Monoclinic TaNb2Mo7W from first principles

TaNb2Mo7W was modelled from TaNb2W8 (C2/m) by replacing 87.5% of the W by Mo in an ordered pattern.

How was it computed?
We optimised the atoms and lattice with plane-wave r2SCAN in our DFT code, keeping the symmetry. We then ran the hybrid HSE06 (our DFT code) on the result. For comparison we relaxed it with PBEsol (our DFT code) and the machine-learned potential MACE-MPA-0.

Computing times, on virtual CPUs of a shared AMD EPYC server
Method | k-points | One run
r2SCAN (our DFT code) | 10×5×10 | 2.5 min on 2 CPUs
r2SCAN (VASP) | 10×5×10 | not given
PBEsol (our DFT code) | 10×5×10 | 2.6 min on 1 CPU
r2SCAN+rVV10 (our DFT code) | 10×5×10 | 83 s on 2 CPUs
HSE06 (our DFT code) | 10×5×10 | 1.7 min on 16 CPUs
MACE-MPA-0 | n/a | under 1 s on 1 CPU
One run is the wall time to compute the 11-atom cell from scratch, at fixed geometry with those k-points, plus any analysis of its bands, orbitals and charges, which differs between methods.

HSE06 tends to make a metal's bands too wide and its moments too large, so a GGA is often nearer to measurement. The density of states is a broadened average over interpolated bands, and can be 20% or more from the value at the Fermi level itself.

Where are the atoms?
The crystal is monoclinic, Cm (No. 8), with a = 16.272 Å, b = 3.186 Å, c = 7.137 Å, β = 105.3°. Its sites are Nb 2a (0.7267, 0, 0.641), 2a (0.2732, 0, 0.359); Ta 2a (0.9998, 0, 0.001); Mo 2a (0.9108, 0, 0.548), 2a (0.0893, 0, 0.452), 2a (0.8197, 0, 0.089), 2a (0.1803, 0, 0.911), 2a (0.6362, 0, 0.180), 2a (0.3638, 0, 0.820), 2a (0.4546, 0, 0.278); W 2a (0.5455, 0, 0.723).

What does the calculation predict?
Method | Formation energy (eV/atom) | Volume per atom (Å³) | Density of states within 0.4 eV of E_F (states/eV per atom)
r2SCAN | −0.096 | 16.22 | 0.49
HSE06 | n/a | n/a | 0.41
PBEsol | −0.094 | 15.89 | 0.52
MACE-MPA-0 | −0.091 | 16.38 | n/a

It has no band gap in r2SCAN. It has none in HSE06 either.

What is known of its stability?
At 0 K, MACE-MPA-0 finds no imaginary vibration in a supercell of 44 atoms.